Mg3HgZn4S8 (P3m1)

This crystal was modelled from Mg3HgZn4Te8 (P3m1; itself made from ZnTe by substitution) by replacing Te by S.

How was it computed?
Structure relaxed by r2SCAN in our DFT code. Also run on that structure: the hybrid HSE06 (our DFT code).

Computing times, on virtual CPUs of a shared AMD EPYC server
Method | k-points | One run
r2SCAN (our DFT code) | 8×8×1 | 59 s on 1 CPU
HSE06 (our DFT code) | 4×4×1 | 65 s on 2 CPUs
One run is the wall time to compute the 16-atom cell from scratch, at fixed geometry with those k-points, plus any analysis of its bands, orbitals and charges, which differs between methods. Semilocal runs correct the energies, forces and stresses of HSE06 (our DFT code) for a coarse k-mesh, and a single run's time leaves them out.

Spin-orbit coupling is left out of the properties listed below, though the crystal holds Hg. The formation energy's elemental references include the S8 molecule. For the thermal conductivity, force constants were fitted to randomly displaced supercells, with k-meshes of their own, for the phonons' Boltzmann equation with three-phonon, four-phonon and isotope scattering. The crystal is perfect, ordered and at its 0 K volume, and conduction and scattering by electrons are left out. With r2SCAN or PBEsol, half of about 90 measured crystals came within a fifth and nine in ten within a factor of 2, not counting the softest and most anharmonic, for which no value is given. Heat that tunnels between modes is added, by Wigner's formula. A random alloy can conduct several times less than an ordered one, and tens of times less if its masses differ widely. A learned potential lacks long-range dipole forces, and is typically 10 to 25% from DFT. The HSE06 k-mesh is coarse, which can put its gap about 0.05 eV off.

Where are the atoms?
The crystal is trigonal (P3m1). Its primitive cell in POSCAR format:
Mg3HgZn4S8
1.0
3.9248 0 0
-1.9624 3.3989 0
0 0 25.7823
Mg Zn S Hg
3 4 8 1
Direct
0.6667 0.3333 0.0033
0 0 0.3694
0.6667 0.3333 0.7563
0 0 0.1273
0.6667 0.3333 0.2462
0.6667 0.3333 0.493
0 0 0.8803
0.6667 0.3333 0.0987
0 0 0.2181
0.6667 0.3333 0.3368
0 0 0.4647
0.6667 0.3333 0.5833
0 0 0.7241
0.6667 0.3333 0.8516
0 0 0.9708
0 0 0.626

What does the calculation predict?
Property | Method and value
Band gap (eV) | r2SCAN gives 1.61, HSE06 gives 2.20
Formation energy (eV/atom) | r2SCAN gives −1.127
Volume per atom (Å³) | r2SCAN gives 21.50
Mean lattice thermal conductivity at 300 K (W/(m K)) | r2SCAN gives 4.62

In r2SCAN the gap is direct; the valence edge is mainly S p; the conduction edge is mainly Hg s, S s and Zn s. vdW-DF3-opt1 typically makes a semiconductor's gap 1.2 eV too narrow. VdW-DF3-opt1 in the program Quantum ESPRESSO disagrees on the band gap, giving 1.03 eV.

What is known of its stability?
At 0 K, r2SCAN finds no imaginary vibration at the zone centre, though PBEsol in our DFT code finds a vibration that is very soft or unstable.